Relaxed structures: Zn2SeS

In Zn2SeS, a fraction x of the Zn atoms was replaced by Cd. Every composition used one cell of 8 atoms with 4 of these sites, and the atoms and the lattice relaxed.

ZnCdSeS (Pm), relaxed in PBEsol (VASP):
{"group": "Pm", "cell": {"a": 6.628, "b": 4.018, "c": 7.049, "beta": 90.57}, "sites": [["Cd", "1a", 0.5119, 0, 0.9319], ["Cd", "1a", 0.9931, 0, 0.5901], ["S", "1a", 0.8947, 0, 0.935], ["S", "1b", 0.36, 0.5, 0.0952], ["Se", "1a", 0.3885, 0, 0.5748], ["Se", "1b", 0.8559, 0.5, 0.3922], ["Zn", "1b", 0.0081, 0.5, 0.0786], ["Zn", "1b", 0.4878, 0.5, 0.4022]]}

ZnCd3Se2S2 (Pm), relaxed in PBEsol (VASP):
{"group": "Pm", "cell": {"a": 6.728, "b": 4.099, "c": 7.218, "beta": 90.38}, "sites": [["Cd", "1a", 0.5136, 0, 0.9339], ["Cd", "1a", 0.9873, 0, 0.5956], ["Cd", "1b", 0.4891, 0.5, 0.4002], ["S", "1a", 0.891, 0, 0.9368], ["S", "1b", 0.3548, 0.5, 0.0756], ["Se", "1a", 0.3774, 0, 0.5936], ["Se", "1b", 0.8788, 0.5, 0.3913], ["Zn", "1b", 0.0079, 0.5, 0.0729]]}
